Relaxed structures: ZrTe

In ZrTe, every Te atom was replaced by N or S. Each began in the structure of ZrTe, and the atoms and the lattice relaxed within its symmetry.

ZrTe (P63/mmc), relaxed in PBE (Quantum ESPRESSO):
{"group": "P6_3/mmc", "cell": {"a": 3.756, "c": 7.927}, "sites": [["Te", "2c", "1/3", "2/3", 0.25], ["Zr", "2a", 0, 0, 0]]}

ZrS (P63/mmc), relaxed in PBE (Quantum ESPRESSO):
{"group": "P6_3/mmc", "cell": {"a": 3.4, "c": 7.074}, "sites": [["S", "2c", "1/3", "2/3", 0.25], ["Zr", "2a", 0, 0, 0]]}
